Ca2AuGa (Amm2)

The starting structure is a calculated one from the Open Quantum Materials Database.

Structure relaxed by r2SCAN in our DFT code. Also run on that structure: the hybrid HSE06 (our DFT code). Relaxed separately: PBEsol (our DFT code) and the machine-learned potential PET-OMAD-S.

Computing times, on virtual CPUs of a shared AMD EPYC server
Method | k-points | One run
r2SCAN (our DFT code) | 9×10×10 | 96 s on 1 CPU
r2SCAN (VASP) | 9×10×10 | not given
PBEsol (our DFT code) | 9×10×10 | 48 s on 1 CPU
r2SCAN+D3(BJ)-ATM+SOC (our DFT code) | 9×10×10 | 2 min on 2 CPUs
TM (VASP) | 9×10×10 | not given
HSE06 (our DFT code) | 9×10×10 | 73 s on 8 CPUs
PET-OMAD-S | n/a | under 1 s on 1 CPU
One run is the wall time to compute the 4-atom cell from scratch, at fixed geometry with those k-points, plus any analysis of its bands, orbitals and charges, which differs between methods.

The Fermi velocity is from interpolated bands, which at times puts it 10 to 20% too low. HSE06 tends to make a metal's bands too wide and its moments too large, so a GGA is often nearer to measurement. The density of states is a broadened average over interpolated bands, and can be 20% or more from the value at the Fermi level itself.

Formation energy (eV/atom): r2SCAN gives −0.651, PBEsol gives −0.601, PET-OMAD-S gives −0.603
Volume per atom (Å³): r2SCAN gives 25.78, PBEsol gives 25.02, PET-OMAD-S gives 25.06
Bulk modulus (GPa): PBEsol gives 43, PET-OMAD-S gives 42
Density of states at E_F (states/eV per atom): r2SCAN gives 0.77, HSE06 gives 0.67, PBEsol gives 0.81
Shear modulus (GPa): PBEsol gives 17, PET-OMAD-S gives 16
Debye temperature from elasticity (K): PBEsol gives 195, PET-OMAD-S gives 191
Highest phonon at Γ (cm⁻¹): PBEsol gives 196, PET-OMAD-S gives 198
Mean Fermi velocity (10⁵ m/s): r2SCAN gives 4.4, HSE06 gives 5.3, PBEsol gives 4.2

It has no band gap in r2SCAN. It has none in HSE06 either.

At 0 K, PBEsol finds no imaginary vibration at the zone centre.

data_Ca2AuGa
_symmetry_space_group_name_H-M 'Amm2'
_symmetry_Int_Tables_number 38
_cell_length_a 4.513
_cell_length_b 4.171
_cell_length_c 10.954
_cell_angle_alpha 90
_cell_angle_beta 90
_cell_angle_gamma 90
loop_
_atom_site_label
_atom_site_fract_x
_atom_site_fract_y
_atom_site_fract_z
Ca1 0 0 0.001
Ca2 0.5 0 0.2903
Ga1 0.5 0 0.5813
Au1 0 0 0.7099